Relaxed structures: PbSrSn2O6

In PbSrSn2O6, every Sn atom was replaced by Zr or Hf. Each began in the structure of PbSrSn2O6, and the atoms and the lattice relaxed within its symmetry.

PbSrSn2O6 (P4/mmm), unstable to distortion according to a learned potential, relaxed in PBEsol (VASP):
{"group": "P4/mmm", "cell": {"a": 4.07, "c": 8.14}, "sites": [["O", "1a", 0, 0, 0], ["O", "1b", 0, 0, 0.5], ["O", "4i", 0, 0.5, 0.2455], ["Pb", "1d", 0.5, 0.5, 0.5], ["Sn", "2g", 0, 0, 0.2496], ["Sr", "1c", 0.5, 0.5, 0]]}
